Relaxed structures: W3Mo

In W3Mo, one Mo atom in 8 was replaced by Nb, Ta or Pb. All runs used one cell of 32 atoms, in which the atoms and the lattice relaxed.

W3Mo (C2/m), relaxed in r2SCAN:
{"group": "C2/m", "cell": {"a": 10.48, "b": 8.956, "c": 2.742, "beta": 99.9}, "sites": [["Mo", "4i", 0.1249, 0.5, 0.2489], ["W", "4e", 0.25, 0.25, 0], ["W", "4h", 0, 0.2504, 0.5], ["W", "4i", 0.1251, 0, 0.2512]]}

W3Mo (C2/m), relaxed in PBEsol:
{"group": "C2/m", "cell": {"a": 10.423, "b": 8.911, "c": 2.728, "beta": 99.89}, "sites": [["Mo", "4i", 0.1248, 0.5, 0.2489], ["W", "4e", 0.25, 0.25, 0], ["W", "4h", 0, 0.2506, 0.5], ["W", "4i", 0.1253, 0, 0.2513]]}

W3Mo (C2/m), relaxed in HSE06:
{"group": "C2/m", "cell": {"a": 10.465, "b": 8.93, "c": 2.735, "beta": 100.02}, "sites": [["Mo", "4i", 0.1247, 0.5, 0.2488], ["W", "4e", 0.25, 0.25, 0], ["W", "4h", 0, 0.2509, 0.5], ["W", "4i", 0.1253, 0, 0.2514]]}

W3Mo (C2/m), relaxed in HSEsol:
{"group": "C2/m", "cell": {"a": 10.4, "b": 8.88, "c": 2.72, "beta": 99.99}, "sites": [["Mo", "4i", 0.1247, 0.5, 0.2488], ["W", "4e", 0.25, 0.25, 0], ["W", "4h", 0, 0.2509, 0.5], ["W", "4i", 0.1253, 0, 0.2514]]}

Nb substituting for Mo in W3Mo (C2/m), 1 in 8, relaxed in r2SCAN:
32
Lattice="4.2975 -4.4803 5.4149 4.2975 4.4803 5.4149 -6.1995 4.4803 5.4085" pbc="T T T"
W 2.146 -2.237 2.706
W 2.146 2.237 2.706
W 0.712 0 3.383
W -0.715 2.24 4.057
Mo 3.102 0 4.744
W 1.682 -2.223 5.408
W 1.682 2.223 5.408
W 0.243 0 6.092
W -5.005 4.48 6.089
Nb 0.237 4.48 6.084
W 4.063 -2.237 6.766
W -1.198 2.225 6.77
W 4.063 2.237 6.766
Mo 2.631 0 7.448
Mo -2.628 4.48 7.45
W 2.641 4.48 7.444
W 1.2 -2.238 8.12
W 1.2 2.238 8.12
W -0.226 0 8.803
Mo 5.019 0 8.78
Mo -0.238 4.48 8.806
W -1.661 2.24 9.472
W 3.582 2.24 9.472
W -1.661 6.721 9.472
Mo 2.143 0 10.149
W 7.407 0 10.146
W 2.15 4.48 10.145
W 0.72 2.24 10.827
W 0.72 6.72 10.827
Mo -0.71 4.48 11.497
W 3.1 2.255 12.185
W 1.68 4.48 12.849

Nb substituting for Mo in W3Mo (C2/m), 1 in 8, relaxed in PBEsol:
32
Lattice="4.275 -4.4576 5.3867 4.275 4.4576 5.3867 -6.165 4.4576 5.3786" pbc="T T T"
W 2.135 -2.226 2.692
W 2.135 2.226 2.692
W 0.71 0 3.365
W -0.711 2.23 4.035
Mo 3.087 0 4.719
W 1.673 -2.214 5.38
W 1.673 2.214 5.38
W 0.243 0 6.06
W -4.976 4.458 6.056
Nb 0.236 4.458 6.051
W 4.042 -2.223 6.731
W -1.189 2.218 6.733
W 4.042 2.223 6.731
Mo 2.619 0 7.408
Mo -2.612 4.458 7.41
W 2.625 4.458 7.404
W 1.195 -2.226 8.077
W 1.195 2.226 8.077
Mo 4.992 0 8.736
W -0.222 0 8.756
Mo -0.236 4.458 8.757
W -1.651 2.231 9.421
W 3.564 2.228 9.422
W -1.651 6.685 9.421
Mo 2.135 0 10.096
W 7.368 0 10.093
W 2.14 4.458 10.091
W 0.718 2.229 10.769
W 0.718 6.686 10.769
Mo -0.705 4.458 11.436
W 3.086 2.24 12.12
W 1.672 4.458 12.781

Nb substituting for Mo in W3Mo (C2/m), 1 in 8, relaxed in HSE06:
32
Lattice="4.2862 -4.4693 5.3951 4.2862 4.4693 5.3951 -6.1926 4.4693 5.3963" pbc="T T T"
W 2.14 -2.231 2.696
W 2.14 2.231 2.696
W 0.71 0 3.372
W -0.717 2.239 4.046
Mo 3.093 0 4.728
W 1.676 -2.216 5.39
W 1.676 2.216 5.39
W 0.24 0 6.074
W -4.999 4.469 6.075
Nb 0.231 4.469 6.064
W 4.051 -2.227 6.742
W 4.051 2.227 6.742
W -1.201 2.222 6.751
Mo 2.623 0 7.423
Mo -2.626 4.469 7.429
W 2.631 4.469 7.419
W 1.193 -2.233 8.093
W 1.193 2.233 8.093
Mo 5.003 0 8.747
W -0.229 0 8.777
Mo -0.246 4.469 8.781
W -1.665 2.238 9.444
W 3.569 2.23 9.441
W -1.665 6.7 9.444
Mo 2.132 0 10.116
W 7.384 0 10.109
W 2.137 4.469 10.111
W 0.711 2.235 10.793
W 0.711 6.704 10.793
Mo -0.718 4.469 11.462
W 3.085 2.247 12.146
W 1.667 4.469 12.808

Nb substituting for Mo in W3Mo (C2/m), 1 in 8, relaxed in HSEsol:
32
Lattice="4.2599 -4.4442 5.3669 4.2599 4.4442 5.3669 -6.1531 4.4442 5.3668" pbc="T T T"
W 2.127 -2.219 2.682
W 2.127 2.219 2.682
W 0.706 0 3.354
W -0.712 2.227 4.024
Mo 3.075 0 4.703
W 1.666 -2.204 5.361
W 1.666 2.204 5.361
W 0.239 0 6.041
W -4.966 4.444 6.041
Nb 0.23 4.444 6.032
W 4.026 -2.215 6.707
W -1.193 2.21 6.714
W 4.026 2.215 6.707
Mo 2.608 0 7.384
Mo -2.609 4.444 7.389
W 2.615 4.444 7.38
W 1.186 -2.22 8.05
W 1.186 2.22 8.05
W -0.227 0 8.73
Mo 4.972 0 8.702
Mo -0.243 4.444 8.733
W -1.653 2.226 9.394
W 3.548 2.218 9.391
W -1.653 6.662 9.394
Mo 2.121 0 10.062
W 7.34 0 10.056
W 2.125 4.444 10.057
W 0.708 2.222 10.736
W 0.708 6.667 10.736
Mo -0.713 4.444 11.401
W 3.067 2.234 12.081
W 1.658 4.444 12.739

Ta substituting for Mo in W3Mo (C2/m), 1 in 8, relaxed in r2SCAN:
32
Lattice="4.2973 -4.4804 5.4139 4.2973 4.4804 5.4139 -6.2004 4.4804 5.4085" pbc="T T T"
W 2.146 -2.236 2.705
W 2.146 2.236 2.705
W 0.714 0 3.383
W -0.715 2.243 4.059
Mo 3.103 0 4.743
W 1.683 -2.222 5.407
W 1.683 2.222 5.407
W 0.242 0 6.092
W -5.006 4.48 6.089
Ta 0.237 4.48 6.083
W 4.063 -2.237 6.766
W -1.2 2.223 6.77
W 4.063 2.237 6.766
Mo 2.63 0 7.446
Mo -2.625 4.48 7.447
W 2.644 4.48 7.445
W 1.199 -2.241 8.116
W 1.199 2.241 8.116
W -0.229 0 8.802
Mo 5.018 0 8.777
Mo -0.238 4.48 8.807
W -1.662 2.239 9.472
W 3.583 2.238 9.473
W -1.662 6.722 9.472
Mo 2.139 0 10.145
W 7.403 0 10.146
W 2.15 4.48 10.144
W 0.719 2.241 10.825
W 0.719 6.72 10.825
Mo -0.711 4.48 11.496
W 3.098 2.257 12.184
W 1.677 4.48 12.848

Ta substituting for Mo in W3Mo (C2/m), 1 in 8, relaxed in PBEsol:
32
Lattice="4.2749 -4.4581 5.387 4.2749 4.4581 5.387 -6.1652 4.4581 5.3792" pbc="T T T"
W 2.135 -2.225 2.692
W 2.135 2.225 2.692
W 0.712 0 3.366
W -0.71 2.233 4.037
Mo 3.088 0 4.719
W 1.674 -2.212 5.38
W 1.674 2.212 5.38
W 0.243 0 6.061
W -4.976 4.458 6.056
Ta 0.236 4.458 6.051
W 4.043 -2.223 6.732
W -1.191 2.215 6.734
W 4.043 2.223 6.732
Mo 2.618 0 7.408
Mo -2.609 4.458 7.409
W 2.629 4.458 7.407
W 1.194 -2.229 8.076
W 1.194 2.229 8.076
Mo 4.992 0 8.734
W -0.224 0 8.756
Mo -0.236 4.458 8.76
W -1.651 2.23 9.422
W 3.564 2.225 9.424
W -1.651 6.686 9.422
Mo 2.132 0 10.094
W 7.365 0 10.095
W 2.14 4.458 10.092
W 0.717 2.23 10.769
W 0.717 6.686 10.769
Mo -0.705 4.458 11.437
W 3.084 2.243 12.121
W 1.67 4.458 12.782

Ta substituting for Mo in W3Mo (C2/m), 1 in 8, relaxed in HSE06:
32
Lattice="4.2883 -4.4695 5.3938 4.2883 4.4695 5.3938 -6.197 4.4695 5.396" pbc="T T T"
W 2.141 -2.23 2.695
W 2.141 2.23 2.695
W 0.711 0 3.372
W -0.717 2.242 4.048
Mo 3.096 0 4.727
W 1.679 -2.213 5.388
W 1.679 2.213 5.388
W 0.239 0 6.073
W -5.002 4.469 6.074
Ta 0.231 4.469 6.062
W 4.054 -2.227 6.741
W 4.054 2.227 6.741
W -1.205 2.218 6.751
Mo 2.623 0 7.421
Mo -2.625 4.469 7.426
W 2.636 4.469 7.421
W 1.192 -2.235 8.089
W 1.192 2.235 8.089
Mo 5.006 0 8.742
W -0.232 0 8.776
Mo -0.247 4.469 8.782
W -1.666 2.237 9.444
W 3.571 2.227 9.442
W -1.666 6.702 9.444
Mo 2.128 0 10.11
W 7.385 0 10.108
W 2.138 4.469 10.11
W 0.71 2.235 10.791
W 0.71 6.704 10.791
Mo -0.72 4.469 11.46
W 3.083 2.251 12.144
W 1.666 4.469 12.806

Ta substituting for Mo in W3Mo (C2/m), 1 in 8, relaxed in HSEsol:
32
Lattice="4.2614 -4.4443 5.3656 4.2614 4.4443 5.3656 -6.157 4.4443 5.367" pbc="T T T"
W 2.128 -2.218 2.681
W 2.128 2.218 2.681
W 0.707 0 3.354
W -0.712 2.229 4.026
Mo 3.077 0 4.702
W 1.668 -2.201 5.359
W 1.668 2.201 5.359
W 0.238 0 6.041
W -4.97 4.444 6.041
Ta 0.23 4.444 6.031
W 4.029 -2.214 6.706
W -1.197 2.207 6.715
W 4.029 2.214 6.706
Mo 2.607 0 7.382
Mo -2.608 4.444 7.387
W 2.619 4.444 7.381
W 1.185 -2.222 8.047
W 1.185 2.222 8.047
W -0.23 0 8.729
Mo 4.974 0 8.697
Mo -0.245 4.444 8.735
W -1.655 2.225 9.393
W 3.549 2.215 9.391
W -1.655 6.664 9.393
Mo 2.116 0 10.057
W 7.339 0 10.055
W 2.125 4.444 10.056
W 0.706 2.222 10.734
W 0.706 6.666 10.734
Mo -0.714 4.444 11.4
W 3.065 2.238 12.08
W 1.656 4.444 12.738

Pb substituting for Mo in W3Mo (C2/m), 1 in 8, relaxed in r2SCAN:
32
Lattice="4.3087 -4.4935 5.4203 4.3087 4.4935 5.4203 -6.2275 4.4935 5.4234" pbc="T T T"
W 2.146 -2.239 2.704
W 2.146 2.239 2.704
W 0.726 0 3.38
W -0.72 2.257 4.077
Mo 3.114 0 4.754
W 1.718 -2.177 5.401
W 1.718 2.177 5.401
W 0.239 0 6.103
W -5.028 4.494 6.104
Pb 0.219 4.494 6.094
W 4.079 -2.244 6.771
W -1.242 2.172 6.798
W 4.079 2.244 6.771
Mo 2.637 0 7.457
Mo -2.64 4.494 7.458
W 2.707 4.494 7.501
W 1.196 2.258 8.12
W 1.196 6.729 8.12
Mo 5.042 0 8.737
W -0.246 0 8.828
Mo -0.254 4.494 8.877
W -1.67 2.239 9.494
W 3.589 2.237 9.497
W -1.67 6.748 9.494
Mo 2.077 0 10.109
W 7.424 0 10.163
W 2.148 4.494 10.162
W 0.707 2.248 10.848
W 0.707 6.739 10.848
Mo -0.723 4.494 11.517
W 3.067 2.321 12.218
W 1.666 4.494 12.868

Pb substituting for Mo in W3Mo (C2/m), 1 in 8, relaxed in PBEsol:
32
Lattice="4.2877 -4.4696 5.3955 4.2877 4.4696 5.3955 -6.1922 4.4696 5.3946" pbc="T T T"
W 2.136 -2.227 2.693
W 2.136 2.227 2.693
W 0.728 0 3.366
W -0.716 2.243 4.054
Mo 3.104 0 4.732
W 1.712 -2.166 5.375
W 1.712 2.166 5.375
W 0.241 0 6.073
W -4.998 4.47 6.072
Pb 0.22 4.47 6.064
W 4.06 -2.23 6.74
W 4.06 2.23 6.74
W -1.233 2.163 6.765
Mo 2.628 0 7.42
Mo -2.625 4.47 7.423
W 2.694 4.47 7.465
W 1.194 2.242 8.084
W 1.194 6.697 8.084
Mo 5.018 0 8.697
W -0.245 0 8.782
Mo -0.25 4.47 8.833
W -1.657 2.23 9.447
W 3.572 2.226 9.449
W -1.657 6.71 9.447
Mo 2.071 0 10.061
W 7.39 0 10.115
W 2.138 4.47 10.114
W 0.707 2.235 10.795
W 0.707 6.704 10.795
Mo -0.715 4.47 11.461
W 3.055 2.307 12.16
W 1.657 4.47 12.807

Pb substituting for Mo in W3Mo (C2/m), 1 in 8, relaxed in HSE06:
32
Lattice="4.2966 -4.482 5.4045 4.2966 4.482 5.4045 -6.2101 4.482 5.4077" pbc="T T T"
W 2.139 -2.232 2.696
W 2.139 2.232 2.696
W 0.721 0 3.369
W -0.718 2.258 4.068
Mo 3.103 0 4.742
W 1.713 -2.169 5.385
W 1.713 2.169 5.385
W 0.24 0 6.086
W -5.012 4.482 6.087
Pb 0.218 4.482 6.076
W 4.068 -2.234 6.751
W -1.238 2.168 6.779
W 4.068 2.234 6.751
Mo 2.633 0 7.436
Mo -2.629 4.482 7.435
W 2.699 4.482 7.479
W 1.192 2.255 8.094
W 1.192 6.709 8.094
Mo 5.027 0 8.711
W -0.239 0 8.806
Mo -0.256 4.482 8.851
W -1.664 2.236 9.468
W 3.579 2.224 9.473
W -1.664 6.728 9.468
Mo 2.072 0 10.08
W 7.401 0 10.133
W 2.138 4.482 10.131
W 0.704 2.242 10.816
W 0.704 6.722 10.816
Mo -0.722 4.482 11.483
W 3.059 2.314 12.183
W 1.663 4.482 12.828

Pb substituting for Mo in W3Mo (C2/m), 1 in 8, relaxed in HSEsol:
32
Lattice="4.2721 -4.4556 5.3746 4.2721 4.4556 5.3746 -6.175 4.4556 5.3779" pbc="T T T"
W 2.128 -2.22 2.681
W 2.128 2.22 2.681
W 0.719 0 3.351
W -0.714 2.244 4.046
Mo 3.087 0 4.716
W 1.703 -2.158 5.355
W 1.703 2.158 5.355
Pb 0.218 4.456 6.042
W 0.238 0 6.052
W -4.984 4.456 6.054
W 4.045 -2.221 6.714
W -1.231 2.157 6.741
W 4.045 2.221 6.714
Mo 2.617 0 7.394
Mo -2.614 4.456 7.394
W 2.682 4.456 7.438
W 1.185 2.241 8.049
W 1.185 6.67 8.049
Mo 4.997 0 8.663
W -0.24 0 8.756
Mo -0.254 4.456 8.802
W -1.655 2.223 9.415
W 3.559 2.211 9.42
W -1.655 6.688 9.415
Mo 2.061 0 10.024
W 7.358 0 10.078
W 2.127 4.456 10.075
W 0.7 2.229 10.756
W 0.7 6.682 10.756
Mo -0.718 4.456 11.42
W 3.041 2.298 12.116
W 1.652 4.456 12.758
